Monoclinic Cs2SnBrCl2I3 from first principles

This crystal was derived from Cs2SnCl3I3 (Fmm2; itself made from Cs2SnI6 by substitution) by replacing 33.3% of the Cl by Br in an ordered pattern.

Method
Our DFT code relaxed the cell in PBE, with our DFT code's soft PAW datasets, plane waves to 420 eV, Gaussian smearing of 0.02 eV. That geometry also served for the hybrid HSE06 (VASP) and r2SCAN (VASP). A copy was also relaxed with the machine-learned potential PET-OMAD-S.

Computing times, on virtual CPUs of a shared Intel Xeon (Granite Rapids) server
Method | k-points | One run
PBE (our DFT code) | 4×4×4 | 3.2 min on 1 CPU
r2SCAN (VASP) | 4×4×4 | not given
HSE06 (VASP) | 2×2×2 | not given
PET-OMAD-S | n/a | under 1 s on 1 CPU
One run is the wall time to compute the 9-atom cell from scratch, at fixed geometry with those k-points, plus any analysis of its bands, orbitals and charges, which differs between methods.

Spin-orbit coupling is left out of the properties listed below, though the crystal holds I. The formation energy's elemental references include the Br2 molecule and the I2 molecule.

Structure
The crystal is monoclinic, Cm (No. 8), with a = 11.620 Å, b = 11.462 Å, c = 8.216 Å, β = 134.6°. Its sites are Br 2a (0.7672, 0, 0.991); Cl 2a (0.2091, 0, 0.983), 2a (0.7841, 0, 0.563); Sn 2a (0.9968, 0, 0.989); I 4b (0.4984, 0.2486, 0.994), 2a (0.2459, 0, 0.485); Cs 4b (0.0001, 0.2469, 1/2). Sn has 1 Br at 2.68, 2 Cl at 2.49 to 2.50 and 3 I at 2.88 to 2.90 Å.

Properties
Property | Method and value
Band gap (eV) | PBE gives 0.75, HSE06 gives 1.58, r2SCAN gives 1.01
Formation energy (eV/atom) | PBE gives −1.265, PET-OMAD-S gives −1.285
Volume per atom (Å³) | PBE gives 43.30, PET-OMAD-S gives 38.51
Harmonic-mean electron mass (m_e) | PBE gives 0.389

In PBE the gap is direct; the valence edge is mainly I p; the conduction edge is mainly I p and Sn s.

Stability
At 0 K, PBE finds a vibration that is very soft or unstable.